Relaxed structures: RhO2

In RhO2, every Rh atom was replaced by Cr, Mo or Ir. Each began in the structure of RhO2, and the atoms and the lattice relaxed within its symmetry.

RhO2 (Fm-3m), relaxed in PBEsol (VASP):
{"group": "Fm-3m", "cell": {"a": 4.846}, "sites": [["O", "8c", 0.25, 0.25, 0.25], ["Rh", "4a", 0, 0, 0]]}

CrO2 (Fm-3m), spin-polarized, relaxed in PBEsol (VASP):
{"group": "Fm-3m", "cell": {"a": 4.654}, "sites": [["Cr", "4a", 0, 0, 0], ["O", "8c", 0.25, 0.25, 0.25]]}

MoO2 (Fm-3m), held on the lattice of RhO2, spin-polarized, relaxed in PBEsol (VASP):
{"group": "Fm-3m", "cell": {"a": 4.846}, "sites": [["Mo", "4a", 0, 0, 0], ["O", "8c", 0.25, 0.25, 0.25]]}
